Relaxed structures: Na2TaBiO6

In Na2TaBiO6, one Na atom in 8 (site 2 of 2) was replaced by Cd, Hg or Pb. All runs used one cell of 40 atoms, in which the atoms and the lattice relaxed.

Na2TaBiO6 (R3), relaxed in BLYP (our DFT code):
{"group": "R3", "cell": {"a": 5.679, "c": 14.23}, "sites": [["Bi", "3a", 0, 0, 0.2617], ["Na", "3a", 0, 0, 0.4966], ["Na", "3a", 0, 0, 0.9948], ["O", "9b", 0.0196, 0.5995, 0.5158], ["O", "9b", 0.0839, 0.3403, 0.3548], ["Ta", "3a", 0, 0, 0.762]]}

Cd substituting for Na (site 2 of 2) in Na2TaBiO6 (R3), 1 in 8, relaxed in r2SCAN (our DFT code) (doubtful):
{"group": "R3", "cell": {"a": 11.164, "c": 13.987}, "sites": [["Bi", "3a", 0, 0, 0.7393], ["Bi", "9b", 0.1667, 0.833, 0.0709], ["Cd", "3a", 0, 0, 0.5051], ["Na", "3a", 0, 0, 0.0076], ["Na", "9b", 0.0002, 0.5001, 0.0042], ["Na", "9b", 0.1678, 0.8316, 0.8357], ["O", "9b", 0.007, 0.2006, 0.4847], ["O", "9b", 0.0111, 0.7106, 0.4824], ["O", "9b", 0.0361, 0.1584, 0.1509], ["O", "9b", 0.0396, 0.8712, 0.643], ["O", "9b", 0.0422, 0.3704, 0.6477], ["O", "9b", 0.1284, 0.6693, 0.6458], ["O", "9b", 0.1633, 0.1242, 0.3128], ["O", "9b", 0.1795, 0.0418, 0.8179], ["Ta", "3a", 0, 0, 0.2372], ["Ta", "9b", 0.1668, 0.8298, 0.5717]]}

Cd substituting for Na (site 2 of 2) in Na2TaBiO6 (R3), 1 in 8, relaxed in PBEsol (VASP):
{"group": "R3", "cell": {"a": 11.197, "c": 14.002}, "sites": [["Bi", "3a", 0, 0, 0.7394], ["Bi", "9b", 0.167, 0.8328, 0.0709], ["Cd", "3a", 0, 0, 0.5058], ["Na", "3a", 0, 0, 0.0059], ["Na", "9b", 0.0004, 0.5003, 0.0025], ["Na", "9b", 0.1678, 0.8312, 0.8331], ["O", "9b", 0.0074, 0.2001, 0.4856], ["O", "9b", 0.0117, 0.7109, 0.4831], ["O", "9b", 0.0362, 0.1583, 0.1515], ["O", "9b", 0.0395, 0.8709, 0.6436], ["O", "9b", 0.0423, 0.3695, 0.6483], ["O", "9b", 0.1286, 0.6701, 0.6465], ["O", "9b", 0.163, 0.1244, 0.3126], ["O", "9b", 0.1794, 0.0417, 0.8189], ["Ta", "3a", 0, 0, 0.237], ["Ta", "9b", 0.1667, 0.8299, 0.5717]]}

Cd substituting for Na (site 2 of 2) in Na2TaBiO6 (R3), 1 in 8, relaxed in BLYP (our DFT code):
{"group": "R3", "cell": {"a": 11.384, "c": 14.42}, "sites": [["Bi", "3a", 0, 0, 0.7399], ["Bi", "9b", 0.1664, 0.8325, 0.0717], ["Cd", "3a", 0, 0, 0.5091], ["Na", "3a", 0, 0, 0.0109], ["Na", "9b", 0.0003, 0.5, 0.008], ["Na", "9b", 0.1681, 0.3363, 0.8403], ["O", "9b", 0.0093, 0.2001, 0.4835], ["O", "9b", 0.0136, 0.7098, 0.4817], ["O", "9b", 0.0333, 0.1562, 0.1498], ["O", "9b", 0.0393, 0.8695, 0.6411], ["O", "9b", 0.0417, 0.3688, 0.6453], ["O", "9b", 0.13, 0.6703, 0.6438], ["O", "9b", 0.1628, 0.1252, 0.3095], ["O", "9b", 0.1808, 0.0414, 0.8181], ["Ta", "3a", 0, 0, 0.2373], ["Ta", "9b", 0.1674, 0.8293, 0.5722]]}

Hg substituting for Na (site 2 of 2) in Na2TaBiO6 (R3), 1 in 8, relaxed in r2SCAN (our DFT code) (doubtful):
{"group": "R3", "cell": {"a": 11.194, "c": 13.952}, "sites": [["Bi", "3a", 0, 0, 0.7378], ["Bi", "9b", 0.0006, 0.5006, 0.7372], ["Hg", "3a", 0, 0, 0.4875], ["Na", "3a", 0, 0, 0.0051], ["Na", "9b", 0.0003, 0.5001, 0.4992], ["Na", "9b", 0.1669, 0.3345, 0.3355], ["O", "9b", 0.0085, 0.7101, 0.4861], ["O", "9b", 0.0086, 0.2032, 0.485], ["O", "9b", 0.0338, 0.1577, 0.1513], ["O", "9b", 0.0417, 0.3714, 0.6461], ["O", "9b", 0.0439, 0.8708, 0.6494], ["O", "9b", 0.1305, 0.6708, 0.6476], ["O", "9b", 0.1625, 0.1252, 0.3134], ["O", "9b", 0.1775, 0.0443, 0.8183], ["Ta", "3a", 0, 0, 0.2362], ["Ta", "9b", 0.166, 0.8289, 0.5727]]}

Hg substituting for Na (site 2 of 2) in Na2TaBiO6 (R3), 1 in 8, relaxed in PBEsol (VASP):
{"group": "R3", "cell": {"a": 11.231, "c": 13.955}, "sites": [["Bi", "3a", 0, 0, 0.7378], ["Bi", "9b", 0.0002, 0.5004, 0.7371], ["Hg", "3a", 0, 0, 0.4864], ["Na", "3a", 0, 0, 0.0034], ["Na", "9b", 0.0001, 0.5001, 0.4953], ["Na", "9b", 0.167, 0.3345, 0.3332], ["O", "9b", 0.0086, 0.2023, 0.4863], ["O", "9b", 0.0087, 0.7102, 0.4871], ["O", "9b", 0.034, 0.1577, 0.1521], ["O", "9b", 0.0417, 0.3706, 0.6469], ["O", "9b", 0.0441, 0.87, 0.6505], ["O", "9b", 0.131, 0.6716, 0.6486], ["O", "9b", 0.162, 0.1254, 0.3137], ["O", "9b", 0.1778, 0.0443, 0.8194], ["Ta", "3a", 0, 0, 0.2361], ["Ta", "9b", 0.1657, 0.8289, 0.5727]]}

Hg substituting for Na (site 2 of 2) in Na2TaBiO6 (R3), 1 in 8, relaxed in BLYP (our DFT code):
{"group": "R3", "cell": {"a": 11.42, "c": 14.379}, "sites": [["Bi", "3a", 0, 0, 0.738], ["Bi", "9b", 0.0012, 0.5014, 0.738], ["Hg", "3a", 0, 0, 0.4895], ["Na", "3a", 0, 0, 0.01], ["Na", "9b", 0, 0.4993, 0.5052], ["Na", "9b", 0.1662, 0.3343, 0.3406], ["O", "9b", 0.011, 0.2035, 0.4835], ["O", "9b", 0.0112, 0.7093, 0.4852], ["O", "9b", 0.0311, 0.1552, 0.1503], ["O", "9b", 0.0417, 0.3703, 0.6435], ["O", "9b", 0.0432, 0.8685, 0.6471], ["O", "9b", 0.1323, 0.6711, 0.6449], ["O", "9b", 0.162, 0.126, 0.3104], ["O", "9b", 0.1796, 0.0436, 0.8177], ["Ta", "3a", 0, 0, 0.2368], ["Ta", "9b", 0.1661, 0.8283, 0.5731]]}

Pb substituting for Na (site 2 of 2) in Na2TaBiO6 (R3), 1 in 8, relaxed in r2SCAN (our DFT code) (doubtful):
{"group": "R3", "cell": {"a": 11.279, "c": 13.935}, "sites": [["Bi", "3a", 0, 0, 0.7349], ["Bi", "9b", 0.0049, 0.503, 0.737], ["Na", "3a", 0, 0, 0.9715], ["Na", "9b", 0.0005, 0.4982, 0.9803], ["Na", "9b", 0.0021, 0.4987, 0.473], ["O", "9b", 0.0038, 0.7094, 0.4952], ["O", "9b", 0.0081, 0.2225, 0.4903], ["O", "9b", 0.0366, 0.1608, 0.1628], ["O", "9b", 0.046, 0.8729, 0.6519], ["O", "9b", 0.0472, 0.3732, 0.653], ["O", "9b", 0.1352, 0.6783, 0.6574], ["O", "9b", 0.1556, 0.1208, 0.3275], ["O", "9b", 0.1678, 0.045, 0.8246], ["Pb", "3a", 0, 0, 0.4794], ["Ta", "3a", 0, 0, 0.2362], ["Ta", "9b", 0.1688, 0.8299, 0.5705]]}

Pb substituting for Na (site 2 of 2) in Na2TaBiO6 (R3), 1 in 8, relaxed in PBEsol (VASP):
{"group": "R3", "cell": {"a": 11.313, "c": 13.929}, "sites": [["Bi", "3a", 0, 0, 0.7346], ["Bi", "9b", 0.0049, 0.5029, 0.7372], ["Na", "3a", 0, 0, 0.9749], ["Na", "9b", 0.0007, 0.4982, 0.9853], ["Na", "9b", 0.0021, 0.4987, 0.4759], ["O", "9b", 0.0046, 0.7089, 0.494], ["O", "9b", 0.0095, 0.2221, 0.4888], ["O", "9b", 0.0358, 0.1602, 0.1625], ["O", "9b", 0.0452, 0.8725, 0.6497], ["O", "9b", 0.0473, 0.3731, 0.6517], ["O", "9b", 0.1351, 0.678, 0.6562], ["O", "9b", 0.1549, 0.1204, 0.3273], ["O", "9b", 0.1693, 0.0454, 0.8232], ["Pb", "3a", 0, 0, 0.4796], ["Ta", "3a", 0, 0, 0.2367], ["Ta", "9b", 0.1681, 0.8298, 0.5704]]}

Pb substituting for Na (site 2 of 2) in Na2TaBiO6 (R3), 1 in 8, relaxed in BLYP (our DFT code):
{"group": "R3", "cell": {"a": 11.5, "c": 14.356}, "sites": [["Bi", "3a", 0, 0, 0.7342], ["Bi", "9b", 0.0056, 0.5033, 0.736], ["Na", "3a", 0, 0, 0.965], ["Na", "9b", 0.001, 0.4984, 0.9725], ["Na", "9b", 0.0016, 0.4986, 0.4671], ["O", "9b", 0.0059, 0.7085, 0.4975], ["O", "9b", 0.007, 0.2209, 0.4945], ["O", "9b", 0.0355, 0.16, 0.1661], ["O", "9b", 0.0438, 0.869, 0.6522], ["O", "9b", 0.0467, 0.3696, 0.6551], ["O", "9b", 0.1387, 0.681, 0.6584], ["O", "9b", 0.1534, 0.1213, 0.3293], ["O", "9b", 0.1682, 0.0427, 0.8279], ["Pb", "3a", 0, 0, 0.4772], ["Ta", "3a", 0, 0, 0.236], ["Ta", "9b", 0.1688, 0.8296, 0.57]]}
